Relaxed structures: GeSe

A uniaxial stress strained a sheet of GeSe along a shortest lattice vector. Positive strain is tensile. The atoms and the rest of the lattice relaxed, so that the only stress is the imposed one.

A sheet of GeSe, +6% uniaxial strain along a shortest lattice vector, relaxed in PBEsol:
4
Lattice="0 -3.926 0 4.1804 0 0 0 0 15.7767" pbc="T T F"
Se 3.135 -2.119 6.573
Ge 1.045 -0.348 6.729
Ge 3.135 -2.311 9.048
Se 1.045 -0.156 9.204

A sheet of GeSe, +6% uniaxial strain along a shortest lattice vector, other dimensions held, relaxed in PBEsol:
4
Lattice="0 -4.0668 0 4.1804 0 0 0 0 15.7767" pbc="T T F"
Se 3.135 -2.148 6.593
Ge 1.045 -0.408 6.717
Ge 3.135 -2.441 9.059
Se 1.045 -0.114 9.183
